Relaxed structures: CaMg8Y3

One point defect at a time was put into CaMg8Y3: Y vacancy (next to 12 Mg and 4 Y); Y vacancy (next to 3 Ca, 12 Mg and 1 Y); C interstitial. The perfect cell has 36 atoms. Its lattice was held, and the atoms relaxed.

CaMg8Y3 (P3m1), relaxed in r2SCAN:
{"group": "P3m1", "cell": {"a": 6.091, "c": 9.913}, "sites": [["Ca", "1a", 0, 0, 0.9985], ["Mg", "1c", "2/3", "1/3", 0.4326], ["Mg", "1c", "2/3", "1/3", 0.9335], ["Mg", "3d", 0.0086, 0.5043, 0.1873], ["Mg", "3d", 0.3274, 0.1637, 0.6821], ["Y", "1a", 0, 0, 0.3766], ["Y", "1b", "1/3", "2/3", 0.4981], ["Y", "1b", "1/3", "2/3", 0.8669]]}

CaMg8Y3 (P3m1), relaxed in PBEsol:
{"group": "P3m1", "cell": {"a": 6.042, "c": 9.809}, "sites": [["Ca", "1a", 0, 0, 0.9985], ["Mg", "1b", "1/3", "2/3", 0.4328], ["Mg", "1b", "1/3", "2/3", 0.9334], ["Mg", "3d", 0.1634, 0.3269, 0.682], ["Mg", "3d", 0.5045, 0.0091, 0.1874], ["Y", "1a", 0, 0, 0.3782], ["Y", "1c", "2/3", "1/3", 0.4979], ["Y", "1c", "2/3", "1/3", 0.8654]]}

A neutral Y vacancy (next to 12 Mg and 4 Y) in CaMg8Y3 (P3m1), 36-atom cell, relaxed in r2SCAN:
{"group": "P31m", "cell": {"a": 10.549, "c": 9.913}, "sites": [["Ca", "3c", 0, 0.6674, 0.001], ["Mg", "3c", 0, 0.1633, 0.8178], ["Mg", "3c", 0, 0.3351, 0.068], ["Mg", "3c", 0, 0.3396, 0.5672], ["Mg", "3c", 0, 0.5055, 0.3188], ["Mg", "6d", 0.1676, 0.8296, 0.3166], ["Mg", "6d", 0.171, 0.5028, 0.8112], ["Y", "1a", 0, 0, 0.1421], ["Y", "2b", "1/3", "2/3", 0.1278], ["Y", "2b", "1/3", "2/3", 0.5036], ["Y", "3c", 0, 0.6749, 0.6216]]}

A neutral Y vacancy (next to 12 Mg and 4 Y) in CaMg8Y3 (P3m1), 36-atom cell, relaxed in PBEsol:
{"group": "P31m", "cell": {"a": 10.464, "c": 9.809}, "sites": [["Ca", "3c", 0, 0.6669, 0.9988], ["Mg", "3c", 0, 0.1632, 0.1833], ["Mg", "3c", 0, 0.3352, 0.9321], ["Mg", "3c", 0, 0.3386, 0.4328], ["Mg", "3c", 0, 0.5053, 0.6808], ["Mg", "6d", 0.1667, 0.8292, 0.6832], ["Mg", "6d", 0.1716, 0.5031, 0.1886], ["Y", "1a", 0, 0, 0.8601], ["Y", "2b", "1/3", "2/3", 0.4962], ["Y", "2b", "1/3", "2/3", 0.8709], ["Y", "3c", 0, 0.6724, 0.3786]]}

A neutral Y vacancy (next to 3 Ca, 12 Mg and 1 Y) in CaMg8Y3 (P3m1), 36-atom cell, relaxed in r2SCAN:
{"group": "P31m", "cell": {"a": 10.549, "c": 9.913}, "sites": [["Ca", "3c", 0, 0.6783, 0.0044], ["Mg", "3c", 0, 0.1643, 0.8028], ["Mg", "3c", 0, 0.3371, 0.5657], ["Mg", "3c", 0, 0.3431, 0.0662], ["Mg", "3c", 0, 0.5052, 0.3174], ["Mg", "6d", 0.1676, 0.8294, 0.3201], ["Mg", "6d", 0.1708, 0.5031, 0.8144], ["Y", "1a", 0, 0, 0.4989], ["Y", "2b", "1/3", "2/3", 0.1328], ["Y", "2b", "1/3", "2/3", 0.5092], ["Y", "3c", 0, 0.6681, 0.6209]]}

A neutral Y vacancy (next to 3 Ca, 12 Mg and 1 Y) in CaMg8Y3 (P3m1), 36-atom cell, relaxed in PBEsol:
{"group": "P31m", "cell": {"a": 10.464, "c": 9.809}, "sites": [["Ca", "3c", 0, 0.6774, 0.9959], ["Mg", "3c", 0, 0.1645, 0.1966], ["Mg", "3c", 0, 0.3375, 0.4345], ["Mg", "3c", 0, 0.3427, 0.9339], ["Mg", "3c", 0, 0.5053, 0.6828], ["Mg", "6d", 0.167, 0.8293, 0.6798], ["Mg", "6d", 0.1713, 0.5036, 0.1858], ["Y", "1a", 0, 0, 0.4979], ["Y", "2b", "1/3", "2/3", 0.4908], ["Y", "2b", "1/3", "2/3", 0.8662], ["Y", "3c", 0, 0.6678, 0.3804]]}

A neutral C interstitial in CaMg8Y3 (P3m1), 36-atom cell, relaxed in r2SCAN:
37
Lattice="0 0 9.9135 0 10.5492 0 -9.1358 -5.2746 0" pbc="T T T"
Mg -1.477 7.98 1.521
Mg -9.102 -0.13 1.748
Mg -3.077 -0.069 1.731
Mg -7.608 -2.672 1.794
Mg -7.577 2.608 1.76
Mg -4.638 2.596 1.759
Mg -1.478 2.585 1.769
Mg -6.1 5.172 1.775
Mg -4.359 7.815 1.946
C -2.49 7.296 3.257
Y -0.029 10.511 3.621
Y -6.179 -0.02 3.655
Y -3.064 5.176 3.663
Mg -0.303 7.001 4.107
Mg -3.075 1.673 4.196
Mg -6.179 6.957 4.243
Y -6.163 3.47 4.838
Y -0.017 3.413 4.871
Y -3.096 8.723 4.876
Mg -7.645 0.805 6.614
Mg -6.118 -1.78 6.694
Mg -4.65 0.839 6.667
Mg -1.506 0.828 6.676
Mg -3.064 3.487 6.679
Mg -7.661 6.073 6.696
Mg -4.582 6.067 6.719
Mg -1.577 6.057 6.734
Mg -0.027 8.762 6.651
Y -9.12 -1.803 8.538
Y -6.092 3.449 8.499
Y -3.044 8.759 8.458
Mg -9.078 1.681 9.123
Mg -3.053 1.725 9.154
Mg -6.047 6.991 9.217
Ca -6.058 -0.078 9.833
Ca -9.12 5.246 9.774
Ca -3.038 5.218 9.823

A neutral C interstitial in CaMg8Y3 (P3m1), 36-atom cell, relaxed in PBEsol:
37
Lattice="0 0 9.8087 0 10.4644 0 -9.0625 -5.2322 0" pbc="T T T"
Mg -1.465 7.928 1.491
Mg -9.042 -0.125 1.734
Mg -3.057 -0.079 1.723
Mg -7.517 2.587 1.749
Mg -4.606 2.569 1.741
Mg -1.462 2.561 1.749
Mg -7.55 -2.645 1.774
Mg -6.05 5.126 1.756
Mg -4.333 7.748 1.921
C -2.472 7.229 3.234
Y -6.137 -0.017 3.626
Y -3.043 5.117 3.631
Y -0.027 10.424 3.592
Mg -0.295 6.949 4.069
Mg -3.048 1.658 4.156
Mg -6.122 6.9 4.198
Y -6.113 3.44 4.79
Y -0.013 3.379 4.818
Y -3.072 8.663 4.835
Mg -7.585 0.797 6.532
Mg -6.069 -1.761 6.622
Mg -4.618 0.834 6.598
Mg -1.488 0.823 6.607
Mg -3.037 3.461 6.608
Mg -7.598 6.022 6.626
Mg -4.539 6.02 6.642
Mg -0.027 8.695 6.58
Mg -1.568 6.013 6.657
Y -9.048 -1.784 8.436
Y -6.039 3.421 8.396
Y -3.02 8.691 8.361
Mg -8.994 1.665 9.023
Mg -3.027 1.712 9.059
Mg -5.999 6.937 9.118
Ca -6.012 -0.079 9.73
Ca -9.041 5.207 9.667
Ca -3.012 5.181 9.721
